Relaxed structures: GeBi3SbTe7

In GeBi3SbTe7, every Te atom was replaced by S or Se. Each began in the structure of GeBi3SbTe7, and the atoms and the lattice relaxed within its symmetry.

GeBi3SbTe7 (P3m1), relaxed in rev-vdW-DF2 (Quantum ESPRESSO):
{"group": "P3m1", "cell": {"a": 4.367, "c": 24.008}, "sites": [["Bi", "1b", "1/3", "2/3", 0.5844], ["Bi", "1b", "1/3", "2/3", 0.847], ["Bi", "1c", "2/3", "1/3", 0.4125], ["Ge", "1a", 0, 0, 0.0031], ["Sb", "1c", "2/3", "1/3", 0.1544], ["Te", "1a", 0, 0, 0.2243], ["Te", "1a", 0, 0, 0.4983], ["Te", "1a", 0, 0, 0.7739], ["Te", "1b", "1/3", "2/3", 0.0717], ["Te", "1b", "1/3", "2/3", 0.3392], ["Te", "1c", "2/3", "1/3", 0.6575], ["Te", "1c", "2/3", "1/3", 0.9338]]}

GeBi3SbSe7 (P3m1), relaxed in rev-vdW-DF2 (Quantum ESPRESSO):
{"group": "P3m1", "cell": {"a": 4.113, "c": 22.535}, "sites": [["Bi", "1b", "1/3", "2/3", 0.5852], ["Bi", "1b", "1/3", "2/3", 0.8459], ["Bi", "1c", "2/3", "1/3", 0.4118], ["Ge", "1a", 0, 0, 0.0031], ["Sb", "1c", "2/3", "1/3", 0.1554], ["Se", "1a", 0, 0, 0.2228], ["Se", "1a", 0, 0, 0.4983], ["Se", "1a", 0, 0, 0.7751], ["Se", "1b", "1/3", "2/3", 0.072], ["Se", "1b", "1/3", "2/3", 0.3409], ["Se", "1c", "2/3", "1/3", 0.6559], ["Se", "1c", "2/3", "1/3", 0.9335]]}
